Relaxed structures: LuVO4

In LuVO4 at 6 GPa, every V atom was replaced by P, As or Nb. Each began in the structure of LuVO4, and the atoms and the lattice relaxed at 6 GPa within its symmetry.

LuVO4 (I41/amd), at 6 GPa, relaxed in r2SCAN+SOC (our DFT code):
{"group": "I4_1/amd", "origin": 2, "cell": {"a": 6.917, "c": 6.157}, "sites": [["Lu", "4b", 0, 0.25, 0.375], ["O", "16h", 0, 0.0615, 0.6989], ["V", "4a", 0, 0.25, 0.875]]}

LuVO4 (I41/amd), at 6 GPa, relaxed in optB88-vdW (CP2K):
{"group": "I4_1/amd", "origin": 2, "cell": {"a": 6.94, "c": 6.19}, "sites": [["Lu", "4b", 0, 0.25, 0.375], ["O", "16h", 0, 0.061, 0.6981], ["V", "4a", 0, 0.25, 0.875]]}

LuPO4 (I41/amd), at 6 GPa, relaxed in r2SCAN (our DFT code):
{"group": "I4_1/amd", "origin": 2, "cell": {"a": 6.703, "c": 5.915}, "sites": [["Lu", "4b", 0, 0.25, 0.375], ["O", "16h", 0, 0.0716, 0.713], ["P", "4a", 0, 0.25, 0.875]]}

LuPO4 (I41/amd), at 6 GPa, relaxed in r2SCAN+SOC (our DFT code):
{"group": "I4_1/amd", "origin": 2, "cell": {"a": 6.7, "c": 5.914}, "sites": [["Lu", "4b", 0, 0.25, 0.375], ["O", "16h", 0, 0.0716, 0.7129], ["P", "4a", 0, 0.25, 0.875]]}

LuPO4 (I41/amd), at 6 GPa, relaxed in optB88-vdW (CP2K):
{"group": "I4_1/amd", "origin": 2, "cell": {"a": 6.72, "c": 5.955}, "sites": [["Lu", "4b", 0, 0.25, 0.375], ["O", "16h", 0, 0.0714, 0.7113], ["P", "4a", 0, 0.25, 0.875]]}

LuAsO4 (I41/amd), at 6 GPa, relaxed in r2SCAN (our DFT code) (doubtful: two programs disagree under PBEsol):
{"group": "I4_1/amd", "origin": 2, "cell": {"a": 6.857, "c": 6.187}, "sites": [["As", "4a", 0, 0.25, 0.875], ["Lu", "4b", 0, 0.25, 0.375], ["O", "16h", 0, 0.0654, 0.6975]]}

LuAsO4 (I41/amd), at 6 GPa, relaxed in PBEsol (our DFT code) (doubtful: two programs disagree under PBEsol):
{"group": "I4_1/amd", "origin": 2, "cell": {"a": 6.851, "c": 6.176}, "sites": [["As", "4a", 0, 0.25, 0.875], ["Lu", "4b", 0, 0.25, 0.375], ["O", "16h", 0, 0.065, 0.695]]}

LuAsO4 (I41/amd), at 6 GPa, relaxed in r2SCAN+SOC (our DFT code):
{"group": "I4_1/amd", "origin": 2, "cell": {"a": 6.854, "c": 6.186}, "sites": [["As", "4a", 0, 0.25, 0.875], ["Lu", "4b", 0, 0.25, 0.375], ["O", "16h", 0, 0.0653, 0.6975]]}

LuAsO4 (I41/amd), at 6 GPa, relaxed in optB88-vdW (CP2K):
{"group": "I4_1/amd", "origin": 2, "cell": {"a": 6.891, "c": 6.256}, "sites": [["As", "4a", 0, 0.25, 0.875], ["Lu", "4b", 0, 0.25, 0.375], ["O", "16h", 0, 0.065, 0.693]]}

LuNbO4 (I41/amd), at 6 GPa, relaxed in r2SCAN (our DFT code):
{"group": "I4_1/amd", "origin": 2, "cell": {"a": 7.043, "c": 6.532}, "sites": [["Lu", "4b", 0, 0.25, 0.375], ["Nb", "4a", 0, 0.25, 0.875], ["O", "16h", 0, 0.0547, 0.6902]]}

LuNbO4 (I41/amd), at 6 GPa, relaxed in PBEsol (our DFT code):
{"group": "I4_1/amd", "origin": 2, "cell": {"a": 7.03, "c": 6.484}, "sites": [["Lu", "4b", 0, 0.25, 0.375], ["Nb", "4a", 0, 0.25, 0.875], ["O", "16h", 0, 0.0543, 0.6892]]}

LuNbO4 (I41/amd), at 6 GPa, relaxed in LDA (GPAW):
{"group": "I4_1/amd", "origin": 2, "cell": {"a": 6.955, "c": 6.391}, "sites": [["Lu", "4b", 0, 0.25, 0.375], ["Nb", "4a", 0, 0.25, 0.875], ["O", "16h", 0, 0.0551, 0.6897]]}

LuNbO4 (I41/amd), at 6 GPa, relaxed in r2SCAN+SOC (our DFT code):
{"group": "I4_1/amd", "origin": 2, "cell": {"a": 7.039, "c": 6.531}, "sites": [["Lu", "4b", 0, 0.25, 0.375], ["Nb", "4a", 0, 0.25, 0.875], ["O", "16h", 0, 0.0545, 0.6902]]}

LuNbO4 (I41/amd), at 6 GPa, relaxed in optB88-vdW (CP2K):
{"group": "I4_1/amd", "origin": 2, "cell": {"a": 7.06, "c": 6.558}, "sites": [["Lu", "4b", 0, 0.25, 0.375], ["Nb", "4a", 0, 0.25, 0.875], ["O", "16h", 0, 0.0544, 0.6892]]}
